Relaxed structures from a DFT study of Al on Zr's site in HfZrO4 (Cmmm)

They can include metastable forms and reference structures, such as a clean host or a free molecule. Learned potentials proposed many of the starting structures, and made any amorphous part.

A periodic cell (AlHf12O48Zr11, net moment 1 μB), relaxed in HSE06:
72
Lattice="6.855 -6.8707 0 -6.855 -6.8707 0 0 0 -9.7154" pbc="T T T"
O -1.355 -10.267 -9.7
Hf -6.789 -6.864 -9.7
Hf -0.064 -6.864 -9.699
Hf -3.427 -3.507 -9.705
O 1.358 -3.396 -9.699
O -4.711 -6.861 -9.591
O -2.142 -6.861 -9.592
O -0.021 -12.395 -8.1
Zr 0.015 -10.301 -8.101
O 3.429 -9.02 -8.1
O -3.426 -8.791 -8.1
O 0.022 -8.203 -8.1
Zr 3.428 -6.903 -8.1
Al -3.429 -6.722 -8.099
O 0.023 -5.524 -8.1
O -3.427 -4.825 -8.1
O 3.429 -4.733 -8.099
Zr -0.014 -3.431 -8.1
O -0.02 -1.332 -8.1
O -4.71 -6.86 -6.609
O -2.142 -6.861 -6.606
O -1.354 -10.267 -6.5
O 1.33 -10.316 -6.474
Hf -6.789 -6.864 -6.5
Hf -0.064 -6.864 -6.5
O 2.091 -6.873 -6.481
O 4.767 -6.873 -6.481
Hf -3.427 -3.507 -6.495
O -1.328 -3.445 -6.474
O 1.357 -3.397 -6.5
Hf 3.429 -3.526 -6.421
O 0.023 -12.403 -4.87
Zr 0.001 -10.294 -4.862
O -3.427 -8.997 -4.869
O 3.429 -9.012 -4.87
O -0.036 -8.192 -4.87
Zr -3.425 -6.889 -4.931
Zr 3.429 -6.932 -4.871
O -0.021 -5.532 -4.87
O -3.426 -4.791 -4.852
O 3.429 -4.778 -4.851
Zr 0.002 -3.425 -4.863
O 0.039 -1.322 -4.87
Hf -3.426 -10.292 -3.242
O -1.336 -10.318 -3.242
O 1.327 -10.288 -3.242
Hf -6.831 -6.861 -3.241
O -4.748 -6.886 -3.242
O -2.104 -6.886 -3.242
Hf -0.021 -6.862 -3.241
O 2.089 -6.894 -3.242
O 4.769 -6.895 -3.242
Hf -3.427 -3.456 -3.241
O -1.324 -3.417 -3.242
O 1.337 -3.447 -3.241
O 0.023 -12.402 -1.614
Zr 0 -10.295 -1.62
O -3.426 -8.997 -1.615
O 3.429 -9.012 -1.614
O -0.036 -8.193 -1.613
Zr -3.426 -6.889 -1.552
Zr 3.429 -6.932 -1.612
O -0.021 -5.532 -1.614
O -3.426 -4.792 -1.631
O 3.429 -4.778 -1.633
Zr 0.001 -3.424 -1.62
O 0.039 -1.322 -1.614
Hf 3.428 -3.525 -0.062
O 1.331 -10.316 -0.01
O 2.09 -6.873 -0.003
O 4.767 -6.873 -0.003
O -1.329 -3.445 -0.01

A periodic cell (AlHf12O48Zr11, charge +3), relaxed in HSE06:
72
Lattice="6.855 -6.8707 0 -6.855 -6.8707 0 0 0 -9.7154" pbc="T T T"
O -1.371 -10.265 -9.692
O 1.338 -10.271 -9.707
Hf 3.43 -10.274 -9.695
Hf 0.184 -6.936 -9.688
O 2.139 -6.862 -9.714
Hf 6.737 -6.943 -9.688
O -1.331 -3.408 -9.706
O 1.377 -3.396 -9.696
O -4.639 -7.107 -9.601
O -2.444 -7.085 -9.354
O -3.605 -7.9 -8.99
O 0.015 -12.431 -8.129
Zr 0.005 -10.328 -8.085
O 3.442 -8.942 -8.078
O 0.033 -8.211 -8.078
O -0.035 -5.566 -8.138
O -3.431 -4.719 -8.078
O 3.439 -4.669 -8.115
Zr -0.005 -3.455 -8.086
O -0.023 -1.343 -8.069
Zr 3.466 -6.872 -8.04
Al -3.376 -6.413 -7.756
O -4.692 -6.819 -6.597
O -1.373 -10.287 -6.488
O 1.334 -10.302 -6.465
Hf -6.798 -6.859 -6.477
Hf -0.023 -6.867 -6.477
O -2.126 -6.834 -6.55
O 2.109 -6.829 -6.475
O 4.771 -6.829 -6.46
O -1.323 -3.44 -6.46
O 1.385 -3.423 -6.498
Hf 3.43 -10.272 -6.445
Hf 3.432 -3.669 -6.319
O 0.03 -12.413 -4.854
O -3.426 -9.018 -4.907
O -0.024 -8.189 -4.854
Zr -3.431 -6.91 -4.938
O 0.006 -5.543 -4.853
O -3.427 -4.799 -4.872
O 0.058 -1.317 -4.857
Zr 0.009 -10.3 -4.846
O 3.431 -9.005 -4.811
Zr 3.42 -6.958 -4.849
O 3.43 -4.827 -4.78
Zr 0.01 -3.429 -4.847
O -4.733 -6.894 -3.26
O -2.104 -6.891 -3.286
O -1.333 -10.337 -3.225
O 1.34 -10.319 -3.221
Hf -3.42 -10.246 -3.238
Hf 0.016 -6.863 -3.233
O 2.097 -6.899 -3.224
O 4.775 -6.891 -3.235
Hf 6.845 -6.865 -3.233
Hf -3.422 -3.514 -3.232
O -1.328 -3.456 -3.232
O 1.347 -3.457 -3.218
Zr -3.42 -6.864 -1.794
Zr 3.454 -6.962 -1.668
O 3.43 -4.805 -1.662
O 0.107 -12.451 -1.553
Zr 0.008 -10.325 -1.607
O -3.395 -8.976 -1.635
O 3.435 -9.011 -1.63
O -0.04 -8.202 -1.599
O -3.411 -4.828 -1.556
Zr -0.009 -3.451 -1.611
O 0.006 -1.339 -1.618
O -0.094 -5.581 -1.549
Hf 3.429 -3.591 -0.152
O 4.749 -6.863 -0.002

A periodic cell (AlHf12O48Zr11, net moment 1 μB), relaxed in HSE06:
72
Lattice="6.855 -6.8707 0 -6.855 -6.8707 0 0 0 -9.7154" pbc="T T T"
Hf -3.424 -10.254 -9.706
O -1.333 -10.287 -9.713
O 1.339 -10.319 -9.712
Hf -6.802 -6.867 -9.698
Hf -0.044 -6.867 -9.7
O 2.09 -6.867 -9.713
O 4.772 -6.867 -9.713
Hf -3.424 -3.478 -9.708
O -1.334 -3.447 -9.712
O 1.339 -3.415 -9.713
O -4.709 -6.867 -9.586
O -2.139 -6.867 -9.588
O -0.016 -12.402 -8.096
Zr 0.002 -10.302 -8.097
O 3.43 -9.013 -8.096
O -3.425 -8.857 -8.096
O 0.02 -8.203 -8.097
Al -3.426 -6.871 -8.097
Zr 3.429 -6.867 -8.097
O 0.021 -5.531 -8.097
O -3.425 -4.879 -8.096
O 3.43 -4.721 -8.097
Zr 0.004 -3.431 -8.096
O -0.016 -1.332 -8.096
O -4.71 -6.867 -6.606
O -2.142 -6.866 -6.607
Hf -3.424 -10.255 -6.487
O -1.334 -10.286 -6.48
O 1.339 -10.317 -6.481
Hf -6.809 -6.867 -6.493
Hf -0.047 -6.867 -6.495
O 2.089 -6.867 -6.481
O 4.77 -6.866 -6.48
Hf -3.425 -3.478 -6.485
O -1.334 -3.449 -6.481
O 1.339 -3.416 -6.48
O 0.036 -12.41 -4.868
Zr 0.004 -10.301 -4.861
O -3.425 -8.959 -4.853
O 3.43 -8.986 -4.871
O -0.031 -8.194 -4.868
Zr -3.424 -6.867 -4.905
Zr 3.428 -6.866 -4.871
O -0.031 -5.54 -4.867
O -3.425 -4.774 -4.853
O 3.429 -4.747 -4.871
Zr 0.004 -3.432 -4.861
O 0.035 -1.324 -4.868
O -1.329 -10.32 -3.239
O 1.334 -10.284 -3.239
Hf 3.431 -10.283 -3.238
Hf -6.834 -6.867 -3.239
O -4.745 -6.867 -3.239
O -2.105 -6.866 -3.238
Hf -0.017 -6.867 -3.238
O 2.088 -6.867 -3.239
O 4.771 -6.867 -3.239
Hf 3.43 -3.45 -3.238
O -1.329 -3.413 -3.239
O 1.334 -3.449 -3.239
O 0.036 -12.411 -1.61
Zr 0.002 -10.303 -1.617
O -3.425 -8.959 -1.625
O 3.431 -8.986 -1.606
O -0.03 -8.195 -1.61
Zr -3.427 -6.867 -1.569
Zr 3.432 -6.866 -1.606
O -0.03 -5.539 -1.61
O -3.425 -4.774 -1.625
O 3.43 -4.747 -1.607
Zr 0.002 -3.431 -1.616
O 0.036 -1.323 -1.61

A periodic cell (AlHf12O48Zr11, charge +2, net moment 1 μB), relaxed in HSE06:
72
Lattice="6.855 -6.8707 0 -6.855 -6.8707 0 0 0 -9.7154" pbc="T T T"
O -1.376 -10.262 -9.693
O 1.327 -10.287 -9.712
Hf 3.42 -10.301 -9.695
Hf 0.081 -6.894 -9.694
O 4.762 -6.877 -9.71
Hf 6.753 -6.932 -9.689
O -1.341 -3.422 -9.708
O -4.59 -7.188 -9.485
O -2.144 -6.807 -9.511
O -3.804 -8.201 -8.837
O 0.023 -12.425 -8.133
Zr -0.004 -10.317 -8.094
O 3.423 -8.967 -8.076
O 0.024 -8.208 -8.093
Zr 3.417 -6.885 -8.06
O 0.031 -5.546 -8.102
O -3.43 -4.782 -8.1
O 3.421 -4.65 -8.116
Zr -0.005 -3.449 -8.091
O -0.024 -1.345 -8.071
Al -3.327 -6.562 -7.951
O -2.126 -6.864 -6.595
O -4.681 -6.809 -6.597
O -1.379 -10.286 -6.492
O 1.324 -10.316 -6.472
Hf -6.77 -6.857 -6.49
Hf -0.034 -6.871 -6.48
O 2.114 -6.849 -6.468
O 4.775 -6.834 -6.478
Hf -3.435 -3.469 -6.468
O -1.334 -3.451 -6.47
O 1.37 -3.412 -6.489
Hf 3.418 -3.654 -6.319
Zr -3.443 -6.908 -4.963
O 0.038 -12.414 -4.855
Zr -0.001 -10.303 -4.852
O -3.432 -9.02 -4.897
O -0.02 -8.199 -4.862
Zr 3.474 -6.98 -4.856
O -0.003 -5.544 -4.862
O -3.431 -4.804 -4.86
Zr -0.005 -3.429 -4.856
O 0.059 -1.316 -4.862
O 3.431 -9.025 -4.838
O 3.425 -4.834 -4.795
O -2.085 -6.888 -3.271
Hf -3.434 -10.278 -3.232
O -1.34 -10.343 -3.233
O 1.327 -10.308 -3.224
Hf -6.819 -6.863 -3.23
O -4.709 -6.89 -3.233
Hf 0.032 -6.868 -3.247
O 2.11 -6.902 -3.23
O 4.787 -6.888 -3.227
Hf -3.437 -3.502 -3.231
O 1.334 -3.457 -3.23
O -1.345 -3.445 -3.244
O -3.404 -8.969 -1.671
Zr -3.337 -6.885 -1.725
O 0.09 -12.442 -1.558
Zr -0.009 -10.313 -1.608
O 3.433 -9.005 -1.624
O -0.044 -8.199 -1.606
Zr 3.434 -6.934 -1.646
O -0.061 -5.564 -1.594
O -3.437 -4.822 -1.566
O 3.42 -4.768 -1.621
Zr -0.025 -3.447 -1.622
O 0.022 -1.337 -1.615
Hf 3.398 -3.491 -0.108
O 2.116 -6.862 -0.002
O 1.331 -3.437 -0.008

A periodic cell (AlHf12O48Zr11, charge +1), relaxed in DD-RSH-CAM:
72
Lattice="6.855 -6.8707 0 -6.855 -6.8707 0 0 0 -9.7154" pbc="T T T"
O 1.32 -10.299 -9.707
O -1.369 -10.25 -9.691
Hf -0.03 -6.854 -9.7
O 2.114 -6.851 -9.71
O 4.755 -6.88 -9.7
Hf 6.752 -6.93 -9.681
Hf -3.43 -3.449 -9.701
O -1.337 -3.43 -9.707
O -2.083 -6.719 -9.631
O -4.568 -7.239 -9.443
O -3.885 -8.312 -8.713
O 0.019 -12.421 -8.129
Zr -0.007 -10.303 -8.094
O 3.415 -8.986 -8.077
O 0.024 -8.197 -8.095
Zr 3.383 -6.894 -8.067
O 0.049 -5.534 -8.079
O -3.435 -4.812 -8.109
O 3.415 -4.617 -8.103
Zr 0.003 -3.445 -8.092
O -0.036 -1.34 -8.066
Al -3.274 -6.627 -8.043
O -2.125 -6.87 -6.619
O -4.686 -6.8 -6.559
O -1.374 -10.285 -6.486
O 1.316 -10.324 -6.469
Hf -0.038 -6.869 -6.484
O 2.12 -6.85 -6.456
Hf -6.754 -6.85 -6.486
O 4.766 -6.83 -6.487
Hf -3.437 -3.504 -6.48
O -1.333 -3.457 -6.477
O 1.353 -3.416 -6.469
Hf 3.412 -3.63 -6.311
O -3.423 -9.014 -4.882
O 3.433 -9.024 -4.858
O -0.017 -8.199 -4.868
Zr 3.509 -6.978 -4.852
Zr -3.456 -6.894 -4.948
O -0.008 -5.541 -4.862
Zr -0.021 -3.424 -4.854
O 0.042 -1.311 -4.859
O 0.028 -12.411 -4.848
Zr -0.008 -10.304 -4.847
O -3.42 -4.792 -4.85
O 3.429 -4.817 -4.792
Hf -3.436 -10.269 -3.205
O -1.338 -10.333 -3.226
O 1.317 -10.297 -3.229
Hf -6.78 -6.862 -3.216
O -4.698 -6.879 -3.234
O -2.067 -6.877 -3.249
Hf 0.042 -6.871 -3.25
O 2.126 -6.901 -3.241
O 4.787 -6.882 -3.21
Hf -3.444 -3.474 -3.228
O -1.345 -3.438 -3.239
O 1.327 -3.435 -3.238
O -3.399 -8.952 -1.66
Zr -0.009 -10.301 -1.603
O 3.428 -8.994 -1.613
O -0.028 -8.193 -1.609
Zr -3.241 -6.864 -1.635
Zr 3.409 -6.905 -1.625
O 0 -5.546 -1.634
O -3.469 -4.792 -1.593
O 3.411 -4.733 -1.599
Zr -0.02 -3.449 -1.622
O 0.026 -1.332 -1.603
O 0.078 -12.436 -1.549
Hf 3.382 -3.425 -0.068
O 1.31 -3.45 -0.017

A periodic cell (AlHf12O48Zr11, net moment 1 μB), relaxed in DD-RSH-CAM:
72
Lattice="6.855 -6.8707 0 -6.855 -6.8707 0 0 0 -9.7154" pbc="T T T"
O 1.354 -10.333 -9.699
Hf -3.425 -10.236 -9.704
Hf -6.781 -6.878 -9.696
Hf -0.068 -6.878 -9.697
O -1.348 -3.462 -9.699
O -4.704 -6.893 -9.588
O -2.146 -6.893 -9.59
O -0.008 -12.41 -8.096
Zr -0.012 -10.306 -8.097
O 3.43 -9.004 -8.097
O -3.425 -8.917 -8.096
O 0.024 -8.212 -8.097
Al -3.426 -7.033 -8.096
Zr 3.43 -6.829 -8.097
O 0.013 -5.539 -8.097
O -3.425 -4.928 -8.096
O 3.43 -4.717 -8.096
Zr 0.017 -3.436 -8.096
O -0.019 -1.342 -8.096
O -4.704 -6.894 -6.604
O -2.146 -6.893 -6.604
O -1.322 -10.296 -6.473
O 1.353 -10.333 -6.494
Hf -3.425 -10.236 -6.488
Hf -6.782 -6.878 -6.496
Hf -0.069 -6.878 -6.497
O 2.097 -6.869 -6.477
O 4.763 -6.869 -6.477
O -1.349 -3.462 -6.494
O 1.328 -3.425 -6.473
Hf 3.43 -10.206 -6.407
O 0.042 -12.42 -4.869
Zr 0 -10.314 -4.86
O -3.425 -8.951 -4.853
O -0.021 -8.205 -4.865
Zr -3.426 -6.857 -4.931
Zr 3.429 -6.803 -4.867
O -0.037 -5.549 -4.869
O -3.425 -4.743 -4.87
O 3.43 -4.724 -4.862
Zr 0.005 -3.444 -4.86
O 0.025 -1.334 -4.865
O 3.43 -8.965 -4.842
Hf -3.425 -10.279 -3.239
O -1.319 -10.318 -3.239
O 1.335 -10.297 -3.239
Hf -6.83 -6.876 -3.239
O -4.744 -6.855 -3.239
O -2.106 -6.855 -3.238
Hf -0.02 -6.876 -3.239
O 2.095 -6.845 -3.239
O 4.765 -6.845 -3.238
Hf -3.425 -3.466 -3.239
O -1.329 -3.427 -3.239
O 1.324 -3.447 -3.239
O 0.043 -12.419 -1.609
Zr 0 -10.315 -1.617
O -3.425 -8.951 -1.624
O 3.43 -8.964 -1.636
O -0.02 -8.205 -1.613
Zr 3.43 -6.803 -1.61
O -0.037 -5.549 -1.609
O -3.425 -4.744 -1.607
O 3.43 -4.724 -1.615
Zr 0.005 -3.444 -1.617
O 0.026 -1.334 -1.612
Zr -3.424 -6.857 -1.546
Hf 3.43 -10.206 -0.07
O -1.322 -10.296 -0.004
O 2.097 -6.869 -0.001
O 4.763 -6.869 -0.001
O 1.327 -3.425 -0.004

A periodic cell (AlHf12O48Zr11, charge -1), relaxed in DD-RSH-CAM:
72
Lattice="6.855 -6.8707 0 -6.855 -6.8707 0 0 0 -9.7154" pbc="T T T"
Hf -3.426 -10.232 -9.692
Hf -6.782 -6.871 -9.699
Hf -0.072 -6.871 -9.698
O 2.091 -6.872 -9.714
O 4.767 -6.872 -9.714
Hf -3.427 -3.514 -9.69
O -4.712 -6.874 -9.611
O -2.14 -6.874 -9.614
O -0.016 -12.406 -8.1
Zr 0.001 -10.307 -8.099
O 3.43 -9.017 -8.1
O -3.426 -8.893 -8.101
O 0.02 -8.207 -8.101
Al -3.431 -6.886 -8.098
Zr 3.429 -6.873 -8.099
O 0.018 -5.537 -8.101
O -3.425 -4.844 -8.1
O 3.43 -4.725 -8.1
Zr 0.002 -3.436 -8.099
O -0.016 -1.339 -8.1
O -4.71 -6.873 -6.593
O -2.14 -6.874 -6.586
O -1.325 -10.291 -6.479
O 1.328 -10.322 -6.478
Hf -3.426 -10.233 -6.506
Hf -6.78 -6.871 -6.5
Hf -0.07 -6.871 -6.499
O 2.09 -6.871 -6.485
O 4.769 -6.872 -6.485
Hf -3.427 -3.514 -6.507
O -1.325 -3.451 -6.479
O 1.327 -3.422 -6.479
O 0.032 -12.417 -4.869
Zr 0.002 -10.307 -4.864
O 3.429 -8.992 -4.875
O -0.026 -8.198 -4.866
Zr -3.424 -6.874 -4.929
Zr 3.431 -6.873 -4.881
O -0.028 -5.545 -4.867
O -3.427 -4.774 -4.85
O 3.429 -4.75 -4.878
Zr 0.002 -3.436 -4.864
O 0.031 -1.327 -4.868
O -3.427 -8.972 -4.849
O -1.325 -10.327 -3.242
O 1.328 -10.289 -3.242
Hf 3.43 -10.285 -3.242
Hf -6.83 -6.872 -3.242
O -4.749 -6.871 -3.242
O -2.103 -6.872 -3.242
Hf -0.019 -6.871 -3.241
O 2.094 -6.87 -3.242
O 4.764 -6.871 -3.243
O 1.328 -3.457 -3.241
Hf 3.429 -3.459 -3.241
O -1.325 -3.418 -3.242
O 0.031 -12.417 -1.616
Zr 0.002 -10.307 -1.62
O -3.426 -8.971 -1.635
O 3.428 -8.993 -1.609
O -0.026 -8.198 -1.617
Zr -3.427 -6.872 -1.556
Zr 3.429 -6.873 -1.603
O -0.028 -5.546 -1.615
O -3.425 -4.773 -1.634
O 3.429 -4.75 -1.607
Zr 0.002 -3.436 -1.619
O 0.03 -1.327 -1.616
O -1.324 -10.29 -0.005
O 1.327 -10.322 -0.006
O -1.325 -3.452 -0.005
O 1.327 -3.421 -0.005

A periodic cell (AlHf12O48Zr11, net moment 1 μB), relaxed in DD-RSH-CAM:
72
Lattice="6.855 -6.8707 0 -6.855 -6.8707 0 0 0 -9.7154" pbc="T T T"
O -1.351 -10.278 -9.702
Hf -6.783 -6.865 -9.702
Hf -0.07 -6.865 -9.703
Hf -3.426 -3.499 -9.702
O 1.353 -3.407 -9.702
O -4.707 -6.848 -9.593
O -2.146 -6.849 -9.594
O -0.021 -12.399 -8.1
Zr 0.012 -10.302 -8.099
O 3.429 -9.017 -8.1
O -3.427 -8.797 -8.1
O 0.015 -8.199 -8.099
Zr 3.428 -6.91 -8.099
Al -3.429 -6.701 -8.099
O 0.023 -5.529 -8.099
O -3.426 -4.813 -8.099
O 3.429 -4.73 -8.1
Zr -0.01 -3.431 -8.099
O -0.013 -1.329 -8.099
O -4.706 -6.848 -6.607
O -2.146 -6.849 -6.605
O -1.352 -10.278 -6.497
O 1.324 -10.316 -6.475
Hf -6.783 -6.865 -6.496
Hf -0.07 -6.865 -6.496
O 2.096 -6.871 -6.48
O 4.762 -6.871 -6.48
Hf -3.426 -3.499 -6.496
O -1.322 -3.445 -6.475
O 1.354 -3.407 -6.497
Hf 3.429 -3.534 -6.411
O 0.023 -12.405 -4.868
Zr 0.001 -10.295 -4.861
O -3.427 -9 -4.873
O 3.429 -9.015 -4.867
O -0.035 -8.193 -4.87
Zr -3.426 -6.889 -4.935
Zr 3.429 -6.937 -4.869
O -0.02 -5.534 -4.868
O -3.427 -4.787 -4.859
Zr 0.002 -3.425 -4.86
O 0.038 -1.322 -4.87
O 3.429 -4.777 -4.846
Hf -3.426 -10.28 -3.242
O -1.333 -10.316 -3.242
O 1.324 -10.292 -3.242
Hf -6.827 -6.864 -3.242
O -4.743 -6.885 -3.242
O -2.109 -6.885 -3.242
Hf -0.024 -6.864 -3.242
O 2.093 -6.897 -3.242
O 4.764 -6.897 -3.242
Hf -3.426 -3.463 -3.242
O -1.322 -3.421 -3.242
O 1.336 -3.446 -3.242
O 0.022 -12.405 -1.616
Zr 0 -10.296 -1.623
O -3.426 -9.001 -1.611
O 3.428 -9.016 -1.617
O -0.035 -8.193 -1.614
Zr 3.429 -6.937 -1.615
O -0.02 -5.535 -1.616
O -3.426 -4.787 -1.625
O 3.429 -4.777 -1.638
Zr 0.001 -3.425 -1.624
O 0.038 -1.322 -1.614
Zr -3.426 -6.889 -1.548
Hf 3.428 -3.534 -0.072
O 1.324 -10.316 -0.009
O 2.096 -6.872 -0.004
O 4.761 -6.872 -0.004
O -1.322 -3.445 -0.009

A periodic cell (AlHf12O48Zr11, charge +3), relaxed in DD-RSH-CAM:
72
Lattice="6.855 -6.8707 0 -6.855 -6.8707 0 0 0 -9.7154" pbc="T T T"
O -1.37 -10.275 -9.695
O 1.331 -10.282 -9.707
Hf 3.427 -10.28 -9.698
Hf 0.158 -6.934 -9.686
O 2.127 -6.864 -9.714
Hf 6.692 -6.937 -9.69
O -1.33 -3.415 -9.708
O 1.371 -3.406 -9.696
O -4.512 -7.123 -9.479
O -2.349 -7.021 -9.399
O -3.417 -7.889 -9.005
O 0.024 -12.437 -8.136
Zr 0.006 -10.325 -8.087
O 3.43 -8.945 -8.081
O 0.028 -8.212 -8.078
O -0.022 -5.566 -8.131
O -3.428 -4.71 -8.074
O 3.43 -4.665 -8.115
Zr -0.004 -3.455 -8.087
O -0.031 -1.341 -8.077
Zr 3.434 -6.883 -8.038
Al -3.388 -6.403 -7.772
O -4.686 -6.816 -6.596
O -2.135 -6.813 -6.564
O -1.373 -10.299 -6.492
O 1.324 -10.304 -6.464
Hf -6.8 -6.861 -6.486
Hf -0.029 -6.865 -6.476
O 2.108 -6.833 -6.467
O 4.76 -6.835 -6.466
O -1.321 -3.436 -6.462
O 1.375 -3.43 -6.493
Hf 3.428 -10.27 -6.446
Hf 3.43 -3.672 -6.321
O 0.02 -12.42 -4.855
O -3.428 -9.02 -4.907
O -0.04 -8.188 -4.857
Zr -3.425 -6.907 -4.949
O -0.005 -5.548 -4.85
O -3.43 -4.79 -4.869
O 0.054 -1.315 -4.861
Zr 0.002 -10.302 -4.848
O 3.43 -9.008 -4.812
Zr 3.435 -6.959 -4.848
O 3.429 -4.827 -4.784
Zr 0.002 -3.431 -4.847
O -4.735 -6.888 -3.268
O -2.119 -6.89 -3.268
Hf -3.425 -10.254 -3.24
O -1.332 -10.332 -3.223
O 1.329 -10.32 -3.225
Hf 0.011 -6.867 -3.233
O 2.093 -6.903 -3.229
O 4.764 -6.9 -3.228
Hf 6.839 -6.867 -3.236
Hf -3.427 -3.51 -3.231
O -1.327 -3.452 -3.227
O 1.338 -3.456 -3.221
Zr -3.438 -6.867 -1.794
Zr 3.42 -6.965 -1.669
O 3.429 -4.802 -1.659
O 0.089 -12.455 -1.556
Zr 0.009 -10.324 -1.608
O -3.418 -8.98 -1.641
O 3.429 -9.013 -1.625
O -0.035 -8.203 -1.598
O -0.081 -5.583 -1.557
O -3.43 -4.827 -1.561
Zr -0.006 -3.452 -1.609
O 0.027 -1.334 -1.605
Hf 3.429 -3.592 -0.151
O 4.728 -6.865 -0.002

A periodic cell (AlHf12O48Zr11, charge +2, net moment 1 μB), relaxed in DD-RSH-CAM:
72
Lattice="6.855 -6.8707 0 -6.855 -6.8707 0 0 0 -9.7154" pbc="T T T"
O -1.372 -10.25 -9.695
O 1.319 -10.293 -9.709
Hf 3.416 -10.296 -9.698
Hf 0.148 -6.882 -9.703
O 2.154 -6.863 -9.709
O 4.767 -6.889 -9.71
Hf 6.767 -6.942 -9.685
O -1.341 -3.435 -9.708
O -4.569 -7.205 -9.494
O -2.113 -6.706 -9.532
O -3.799 -8.227 -8.798
O 0.017 -12.432 -8.133
Zr -0.01 -10.32 -8.094
O 3.43 -8.98 -8.072
O 0.013 -8.201 -8.109
O 0.044 -5.547 -8.104
O -3.438 -4.805 -8.114
O 3.429 -4.635 -8.11
Zr -0.003 -3.45 -8.092
O -0.025 -1.344 -8.069
Zr 3.452 -6.89 -8.049
Al -3.371 -6.593 -7.95
O -2.137 -6.872 -6.616
O -4.686 -6.809 -6.587
O -1.374 -10.288 -6.487
O 1.317 -10.32 -6.473
Hf -6.771 -6.858 -6.484
Hf -0.036 -6.872 -6.494
O 2.118 -6.851 -6.478
O 4.77 -6.835 -6.466
Hf -3.435 -3.493 -6.474
O -1.331 -3.464 -6.473
O 1.36 -3.425 -6.479
Hf 3.416 -3.646 -6.316
Zr -3.422 -6.908 -4.977
O 0.028 -12.417 -4.854
Zr -0.001 -10.307 -4.85
O -3.427 -9.024 -4.886
O -0.023 -8.196 -4.868
Zr 3.445 -6.982 -4.858
O -0.012 -5.553 -4.865
O -3.423 -4.804 -4.854
Zr -0.011 -3.431 -4.855
O 0.046 -1.318 -4.861
O 3.425 -9.03 -4.849
O 3.423 -4.829 -4.793
O -4.721 -6.882 -3.259
O -2.097 -6.886 -3.26
Hf -3.434 -10.287 -3.212
O -1.335 -10.34 -3.227
O 1.322 -10.308 -3.225
Hf -6.839 -6.867 -3.235
Hf 0.022 -6.873 -3.246
O 2.113 -6.901 -3.227
O 4.775 -6.886 -3.233
Hf -3.438 -3.489 -3.233
O -1.341 -3.451 -3.24
O 1.328 -3.457 -3.233
Zr -3.406 -6.877 -1.756
O -3.405 -8.956 -1.667
O 0.097 -12.451 -1.556
Zr -0.008 -10.314 -1.605
O 3.434 -9 -1.623
O -0.026 -8.196 -1.599
Zr 3.451 -6.919 -1.647
O -0.029 -5.565 -1.602
O -3.445 -4.816 -1.569
O 3.422 -4.749 -1.599
Zr -0.02 -3.451 -1.62
O 0.027 -1.335 -1.615
Hf 3.389 -3.449 -0.082
O 1.319 -3.44 -0.009

A periodic cell (AlHf12O48Zr11, charge +3), relaxed in HSE06:
72
Lattice="6.855 -6.8707 0 -6.855 -6.8707 0 0 0 -9.7154" pbc="T T T"
O -1.371 -10.268 -9.692
O 1.338 -10.273 -9.708
Hf 3.43 -10.269 -9.697
Hf 0.15 -6.939 -9.685
Hf 6.719 -6.942 -9.687
O -1.332 -3.405 -9.709
O 1.377 -3.397 -9.693
O -4.54 -7.132 -9.478
O -2.361 -7.072 -9.398
O -3.453 -7.936 -8.989
O 0.034 -12.434 -8.135
Zr 0.01 -10.325 -8.086
O 3.432 -8.937 -8.078
O 0.029 -8.213 -8.073
O -0.036 -5.564 -8.135
O -3.432 -4.709 -8.081
O 3.432 -4.669 -8.116
Zr -0.006 -3.454 -8.086
O -0.03 -1.344 -8.071
Zr 3.44 -6.87 -8.044
Al -3.401 -6.412 -7.78
O -4.697 -6.832 -6.594
O -2.136 -6.829 -6.572
O -1.375 -10.288 -6.494
O 1.332 -10.301 -6.463
Hf -6.801 -6.862 -6.482
Hf -0.032 -6.864 -6.475
O 2.103 -6.826 -6.471
O 4.766 -6.828 -6.465
O -1.327 -3.435 -6.46
O 1.38 -3.419 -6.496
Hf 3.429 -10.268 -6.446
Hf 3.43 -3.667 -6.322
O 0.021 -12.413 -4.855
O -3.426 -9.015 -4.911
O -0.042 -8.187 -4.855
Zr -3.426 -6.91 -4.948
O -0.007 -5.542 -4.852
O -3.429 -4.798 -4.873
O 0.054 -1.315 -4.857
Zr 0.003 -10.298 -4.848
O 3.43 -9.007 -4.807
Zr 3.432 -6.958 -4.849
O 3.43 -4.827 -4.781
Zr 0.005 -3.427 -4.847
O -4.738 -6.888 -3.27
O -2.115 -6.889 -3.271
O -1.335 -10.337 -3.223
O 1.336 -10.318 -3.224
Hf -3.423 -10.244 -3.243
Hf 0.009 -6.861 -3.233
O 2.088 -6.896 -3.229
O 4.77 -6.893 -3.23
Hf 6.843 -6.862 -3.235
Hf -3.424 -3.519 -3.231
O -1.33 -3.45 -3.227
O 1.344 -3.461 -3.221
Zr -3.434 -6.866 -1.787
Zr 3.428 -6.965 -1.668
O 3.429 -4.806 -1.67
O 0.112 -12.452 -1.55
Zr 0.009 -10.323 -1.608
O -3.414 -8.976 -1.637
O 3.431 -9.011 -1.632
O -0.046 -8.203 -1.602
O -3.424 -4.829 -1.55
Zr -0.004 -3.452 -1.609
O 0.038 -1.335 -1.61
O -0.102 -5.581 -1.548
Hf 3.431 -3.599 -0.155
O 2.123 -6.86 -0.001
O 4.744 -6.859 -0.005
